GdInAl3 (I4mm)

GdInAl3 was built from LaGaAl3 (I4mm) by replacing La by Gd, then replacing Ga by In.

The geometry is from PBEsol (420 eV cutoff) under symmetry constraints. Values from the hybrid HSE06 follow a separate relaxation.

Computing times, on virtual CPUs of a shared AMD EPYC server
Method | k-points | One run
PBEsol | 9×9×9 | 2.1 min on 1 CPU
r2SCAN | 9×9×9 | 2 min on 1 CPU
HSE03 | 7×7×7 | 3.3 min on 8 CPUs
HSE06 | 7×7×7 | 2.9 min on 8 CPUs
One run is the wall time to compute the 5-atom cell from scratch, at fixed geometry with those k-points, plus any analysis of its bands, orbitals and charges, which differs between methods.

PBEsol: Without U the 4f levels lie too near the Fermi level. HSE06: An open 4f shell can settle in one of several states, which need not be the lowest. HSE06 tends to make a metal's bands too wide and its moments too large, so a GGA is often nearer to measurement. The density of states is a broadened average over interpolated bands, and can be 20% or more from the value at the Fermi level itself. Bulk GdInAl3 was computed with parallel spins. At its relaxed geometry under PBEsol, the lower of two antiparallel starts ends about 15 meV per magnetic atom lower, so the moment, gap and stability given are not the ground state's.

data_GdInAl3
_symmetry_space_group_name_H-M 'I4mm'
_symmetry_Int_Tables_number 107
_cell_length_a 4.217
_cell_length_b 4.217
_cell_length_c 11.887
_cell_angle_alpha 90
_cell_angle_beta 90
_cell_angle_gamma 90
loop_
_atom_site_label
_atom_site_fract_x
_atom_site_fract_y
_atom_site_fract_z
Al1 0 0 0.6124
Al2 0 0.5 0.2434
In1 0 0 0.3935
Gd1 0 0 0.0139

Property | PBEsol | HSE06
Formation energy (eV/atom) | −0.213 | −0.215
Spin moment per atom (μB) | 1.39 | 1.48
Volume per atom (Å³) | 21.13 | 21.65
Density of states at E_F (states/eV per atom) | 0.62 | 0.45

It has no band gap in PBEsol, and the states at the Fermi level are mainly Gd f, Gd d and Al p. It has none in HSE03 or HSE06 either.

At 0 K, PBEsol finds almost no stiffness against one strain, though the hybrid HSE03 in a DFT program finds no imaginary vibration at the zone centre.